Relaxed structures: V2Ru3Ge2

Superlattices of V2Ru3Ge2 and Nb2Ru3Ge2 were built with (0001) interfaces. Each has n planes of V and then n of Nb, and n was varied. Indices refer to the conventional cell of the ordered crystal (R3m). Each stands free: its atoms and lattice relaxed, so the two kinds of layer share one in-plane lattice. The two pure crystals are given unstrained, in the same structure.

V2Ru3Ge2 (R3m), relaxed in PBEsol (VASP):
{"group": "R3m", "cell": {"a": 4.148, "c": 20.116}, "sites": [["Ge", "3a", 0, 0, 0.2607], ["Ge", "3a", 0, 0, 0.7458], ["Ru", "3a", 0, 0, 0.1304], ["Ru", "3a", 0, 0, 0.3827], ["Ru", "3a", 0, 0, 0.8793], ["V", "3a", 0, 0, 0.0003], ["V", "3a", 0, 0, 0.5117]]}

NbVRu3Ge2 (R3m), 1 + 1 superlattice, relaxed in PBEsol (VASP) (doubtful: the cells may differ in a second way, such as a distortion that only some of them made, so their differences needn't come from the stated change):
{"group": "R3m", "cell": {"a": 4.194, "c": 20.499}, "sites": [["Ge", "3a", 0, 0, 0.2514], ["Ge", "3a", 0, 0, 0.7412], ["Nb", "3a", 0, 0, 0.9998], ["Ru", "3a", 0, 0, 0.1237], ["Ru", "3a", 0, 0, 0.616], ["Ru", "3a", 0, 0, 0.8686], ["V", "3a", 0, 0, 0.4883]]}

NbVRu3Ge2 (R3m), 2 + 2 superlattice, relaxed in r2SCAN (VASP):
{"group": "R3m", "cell": {"a": 4.231, "c": 41.159}, "sites": [["Ge", "3a", 0, 0, 0.1271], ["Ge", "3a", 0, 0, 0.3719], ["Ge", "3a", 0, 0, 0.6258], ["Ge", "3a", 0, 0, 0.868], ["Nb", "3a", 0, 0, 0.001], ["Nb", "3a", 0, 0, 0.2435], ["Ru", "3a", 0, 0, 0.0628], ["Ru", "3a", 0, 0, 0.3094], ["Ru", "3a", 0, 0, 0.4356], ["Ru", "3a", 0, 0, 0.5579], ["Ru", "3a", 0, 0, 0.8081], ["Ru", "3a", 0, 0, 0.9345], ["V", "3a", 0, 0, 0.4982], ["V", "3a", 0, 0, 0.7454]]}

NbVRu3Ge2 (R3m), 2 + 2 superlattice, relaxed in PBEsol (VASP):
{"group": "R3m", "cell": {"a": 4.21, "c": 40.899}, "sites": [["Ge", "3a", 0, 0, 0.1322], ["Ge", "3a", 0, 0, 0.374], ["Ge", "3a", 0, 0, 0.6281], ["Ge", "3a", 0, 0, 0.8725], ["Nb", "3a", 0, 0, 0.7566], ["Nb", "3a", 0, 0, 0.9989], ["Ru", "3a", 0, 0, 0.0653], ["Ru", "3a", 0, 0, 0.1922], ["Ru", "3a", 0, 0, 0.4419], ["Ru", "3a", 0, 0, 0.5645], ["Ru", "3a", 0, 0, 0.6906], ["Ru", "3a", 0, 0, 0.937], ["V", "3a", 0, 0, 0.2551], ["V", "3a", 0, 0, 0.5019]]}

Nb2Ru3Ge2 (R3m), relaxed in PBEsol (VASP):
{"group": "R3m", "cell": {"a": 4.27, "c": 20.763}, "sites": [["Ge", "3a", 0, 0, 0.2522], ["Ge", "3a", 0, 0, 0.7399], ["Nb", "3a", 0, 0, 0.4885], ["Nb", "3a", 0, 0, 0.9991], ["Ru", "3a", 0, 0, 0.1217], ["Ru", "3a", 0, 0, 0.6173], ["Ru", "3a", 0, 0, 0.8704]]}
